Relaxed structures: TiAl2

Films of TiAl2 with (100) faces were cut to different thicknesses. Each has the bulk's composition, and bare surfaces. Indices refer to the conventional cell of the ordered crystal (Pmmn). On the tetragonal axes of the simpler crystal in which Al and Ti aren't told apart, (100) is of the type {100}. The in-plane lattice was held at the bulk's, and all atoms relaxed.

The (100) surface of TiAl2 (Pmmn), 4.6 Å film, relaxed in r2SCAN (VASP):
9
Lattice="3.767 0 0 0 8.4538 0 0 0 16.0855" pbc="T T F"
Al 1.884 2.157 6.588
Al 1.884 4.927 6.571
Ti 1.884 7.762 6.626
Ti 0 0.657 8.043
Al 0 3.504 8.043
Al 0 6.312 8.043
Al 1.884 2.157 9.497
Al 1.884 4.927 9.515
Ti 1.884 7.762 9.459

The (100) surface of TiAl2 (Pmmn), 4.6 Å film, relaxed in PBEsol (Quantum ESPRESSO):
9
Lattice="3.7462 0 0 0 8.4276 0 0 0 16.0855" pbc="T T F"
Al 1.873 4.918 6.55
Al 1.873 2.139 6.58
Ti 1.873 7.752 6.654
Ti 0 0.641 8.043
Al 0 3.488 8.043
Al 0 6.297 8.043
Ti 1.873 7.752 9.432
Al 1.873 2.139 9.505
Al 1.873 4.918 9.536

The (100) surface of TiAl2 (Pmmn), 6.2 Å film, relaxed in r2SCAN (VASP):
12
Lattice="3.767 0 0 0 8.4538 0 0 0 17.6282" pbc="T T F"
Al 1.884 4.989 6.604
Ti 1.884 7.828 6.59
Al 1.884 2.236 6.695
Al 0 6.378 7.974
Ti 0 0.735 8.099
Al 0 3.538 8.099
Al 1.884 4.916 9.529
Ti 1.884 7.719 9.529
Al 1.884 2.075 9.654
Al 0 6.218 10.933
Ti 0 0.626 11.038
Al 0 3.465 11.025

The (100) surface of TiAl2 (Pmmn), 6.2 Å film, relaxed in PBEsol (Quantum ESPRESSO):
12
Lattice="3.7462 0 0 0 8.4276 0 0 0 17.6282" pbc="T T F"
Al 1.873 4.979 6.569
Ti 1.873 7.815 6.631
Al 1.873 2.212 6.674
Al 0 6.36 7.978
Ti 0 0.727 8.117
Al 0 3.521 8.097
Al 1.873 4.907 9.532
Ti 1.873 7.7 9.512
Al 1.873 2.067 9.65
Ti 0 0.613 10.997
Al 0 6.215 10.954
Al 0 3.448 11.059
